Relaxed structures: Pt3TeSSe4

In Pt3TeSSe4, every Pt atom was replaced by Ge or Pd. Each began in the structure of Pt3TeSSe4, and the atoms and the lattice relaxed within its symmetry.

Pt3TeSSe4 (P3m1), relaxed in rev-vdW-DF2 (VASP):
{"group": "P3m1", "cell": {"a": 3.806, "c": 14.946}, "sites": [["Pt", "1c", "2/3", "1/3", 0.3267], ["Pt", "1c", "2/3", "1/3", 0.6828], ["Pt", "1c", "2/3", "1/3", 0.9966], ["S", "1a", 0, 0, 0.7622], ["Se", "1a", 0, 0, 0.082], ["Se", "1a", 0, 0, 0.4124], ["Se", "1b", "1/3", "2/3", 0.2404], ["Se", "1b", "1/3", "2/3", 0.9109], ["Te", "1b", "1/3", "2/3", 0.5859]]}

Pt3TeSSe4 (P3m1), relaxed in LDA (GPAW) (doubtful: it relaxed to a cell whose proportions differ from the given one's by over 8%):
{"group": "P3m1", "cell": {"a": 3.762, "c": 14.253}, "sites": [["Pt", "1c", "2/3", "1/3", 0.3279], ["Pt", "1c", "2/3", "1/3", 0.6814], ["Pt", "1c", "2/3", "1/3", 0.997], ["S", "1a", 0, 0, 0.7626], ["Se", "1a", 0, 0, 0.084], ["Se", "1a", 0, 0, 0.4151], ["Se", "1b", "1/3", "2/3", 0.2396], ["Se", "1b", "1/3", "2/3", 0.9095], ["Te", "1b", "1/3", "2/3", 0.5829]]}

Ge3TeSSe4 (P3m1), relaxed in rev-vdW-DF2 (VASP):
{"group": "P3m1", "cell": {"a": 3.581, "c": 18.701}, "sites": [["Ge", "1c", "2/3", "1/3", 0.3258], ["Ge", "1c", "2/3", "1/3", 0.6927], ["Ge", "1c", "2/3", "1/3", 0.9991], ["S", "1a", 0, 0, 0.7635], ["Se", "1a", 0, 0, 0.0814], ["Se", "1a", 0, 0, 0.409], ["Se", "1b", "1/3", "2/3", 0.2438], ["Se", "1b", "1/3", "2/3", 0.9168], ["Te", "1b", "1/3", "2/3", 0.5679]]}

Ge3TeSSe4 (P3m1), relaxed in LDA (GPAW):
{"group": "P3m1", "cell": {"a": 3.523, "c": 18.005}, "sites": [["Ge", "1c", "2/3", "1/3", 0.3267], ["Ge", "1c", "2/3", "1/3", 0.6893], ["Ge", "1c", "2/3", "1/3", 0.998], ["S", "1a", 0, 0, 0.7627], ["Se", "1a", 0, 0, 0.0821], ["Se", "1a", 0, 0, 0.4118], ["Se", "1b", "1/3", "2/3", 0.2431], ["Se", "1b", "1/3", "2/3", 0.9138], ["Te", "1b", "1/3", "2/3", 0.5725]]}

Pd3TeSSe4 (P3m1), relaxed in rev-vdW-DF2 (VASP):
{"group": "P3m1", "cell": {"a": 3.802, "c": 14.487}, "sites": [["Pd", "1c", "2/3", "1/3", 0.3277], ["Pd", "1c", "2/3", "1/3", 0.6818], ["Pd", "1c", "2/3", "1/3", 0.9972], ["S", "1a", 0, 0, 0.763], ["Se", "1a", 0, 0, 0.0861], ["Se", "1a", 0, 0, 0.4174], ["Se", "1b", "1/3", "2/3", 0.238], ["Se", "1b", "1/3", "2/3", 0.9088], ["Te", "1b", "1/3", "2/3", 0.58]]}

Pd3TeSSe4 (P3m1), relaxed in LDA (GPAW):
{"group": "P3m1", "cell": {"a": 3.745, "c": 14.037}, "sites": [["Pd", "1c", "2/3", "1/3", 0.3279], ["Pd", "1c", "2/3", "1/3", 0.6817], ["Pd", "1c", "2/3", "1/3", 0.9972], ["S", "1a", 0, 0, 0.7637], ["Se", "1a", 0, 0, 0.0866], ["Se", "1a", 0, 0, 0.418], ["Se", "1b", "1/3", "2/3", 0.2373], ["Se", "1b", "1/3", "2/3", 0.9079], ["Te", "1b", "1/3", "2/3", 0.5796]]}

Ge3TeSSe4 (P3m1), held on the lattice of Pt3TeSSe4, relaxed in r2SCAN+D3(BJ) (VASP):
{"group": "P3m1", "cell": {"a": 3.755, "c": 15.561}, "sites": [["Ge", "1c", "2/3", "1/3", 0.3232], ["Ge", "1c", "2/3", "1/3", 0.6888], ["Ge", "1c", "2/3", "1/3", 0.9944], ["S", "1a", 0, 0, 0.7739], ["Se", "1a", 0, 0, 0.0858], ["Se", "1a", 0, 0, 0.4157], ["Se", "1b", "1/3", "2/3", 0.2314], ["Se", "1b", "1/3", "2/3", 0.9035], ["Te", "1b", "1/3", "2/3", 0.5832]]}

Ge3TeSSe4 (P3m1), held on the lattice of Pt3TeSSe4, relaxed in rev-vdW-DF2 (VASP):
{"group": "P3m1", "cell": {"a": 3.806, "c": 14.946}, "sites": [["Ge", "1c", "2/3", "1/3", 0.3245], ["Ge", "1c", "2/3", "1/3", 0.6864], ["Ge", "1c", "2/3", "1/3", 0.9959], ["S", "1a", 0, 0, 0.776], ["Se", "1a", 0, 0, 0.0939], ["Se", "1a", 0, 0, 0.4252], ["Se", "1b", "1/3", "2/3", 0.2263], ["Se", "1b", "1/3", "2/3", 0.8995], ["Te", "1b", "1/3", "2/3", 0.5724]]}

Ge3TeSSe4 (P3m1), held on the lattice of Pt3TeSSe4, relaxed in LDA (GPAW) (doubtful: it relaxed to a cell whose proportions differ from the given one's by over 8%):
{"group": "P3m1", "cell": {"a": 3.762, "c": 14.253}, "sites": [["Ge", "1c", "2/3", "1/3", 0.3241], ["Ge", "1c", "2/3", "1/3", 0.6877], ["Ge", "1c", "2/3", "1/3", 0.9949], ["S", "1a", 0, 0, 0.7787], ["Se", "1a", 0, 0, 0.0938], ["Se", "1a", 0, 0, 0.4262], ["Se", "1b", "1/3", "2/3", 0.2246], ["Se", "1b", "1/3", "2/3", 0.8968], ["Te", "1b", "1/3", "2/3", 0.573]]}
